Crystal record: SrFe2Se6 (P-31m)

SrFe2Se6 was derived from SrOs2O6 (P-31m) by replacing Os by Fe, then replacing O by Se.

How was it computed?
We optimised the atoms and lattice with plane-wave PBEsol in GPAW, keeping the symmetry. We then ran the hybrid HSE06 (VASP) on the result. For comparison we relaxed it with r2SCAN (VASP).

Computing times, on virtual CPUs of a shared Intel Xeon server
Method | k-points | One run
PBEsol (GPAW) | 6×6×5 | 3 min on 8 CPUs
r2SCAN (VASP) | 6×6×5 | not given
mTASK (VASP) | 6×6×5 | not given
HSE06 (VASP) | 6×6×6 | not given
One run is the wall time to compute the 9-atom cell from scratch, at fixed geometry with those k-points, plus any analysis of its bands, orbitals and charges, which differs between methods. HSE06 (VASP) takes its exact exchange from every second k-point along each axis.

The cell's proportions changed by 30% as it relaxed. A machine-learned potential finds that this structure, once disturbed, distorts and gains at least 62 meV per atom. HSE06 tends to make a metal's bands too wide and its moments too large, so a GGA is often nearer to measurement. The density of states is a broadened average over interpolated bands, and can be 20% or more from the value at the Fermi level itself. The spins were started parallel, and another order may lie lower.

Where are the atoms?
The crystal is trigonal (P-31m). Its primitive cell in JSON:
{"lattice_angstrom": [[6.4967, 0.0, 0.0], [-3.2484, 5.6263, 0.0], [0.0, 0.0, 5.5428]], "species": ["Se", "Se", "Se", "Se", "Se", "Se", "Sr", "Fe", "Fe"], "fractional": [[0.4293, 0.0, 0.2585], [0.5707, 0.0, 0.7415], [0.0, 0.4293, 0.2585], [0.0, 0.5707, 0.7415], [0.5707, 0.5707, 0.2585], [0.4293, 0.4293, 0.7415], [0.0, 0.0, 0.0], [0.3333, 0.6667, 0.5], [0.6667, 0.3333, 0.5]]}

What does the calculation predict?
Property | PBEsol | HSE06 | r2SCAN
Formation energy (eV/atom) | −0.482 | n/a | n/a
Spin moment per atom (μB) | 0.19 | 0.51 | 0.56
Volume per atom (Å³) | 22.51 | n/a | n/a
Density of states at E_F (states/eV per atom) | 0.79 | 0.20 | 0.37

It has no band gap in PBEsol, and the states at the Fermi level are mainly Fe d and Se p. It has none in HSE06 either. PBEsol+DMFT in the program w2dynamics has no result, as its moments came out too far above those with which the cell was relaxed.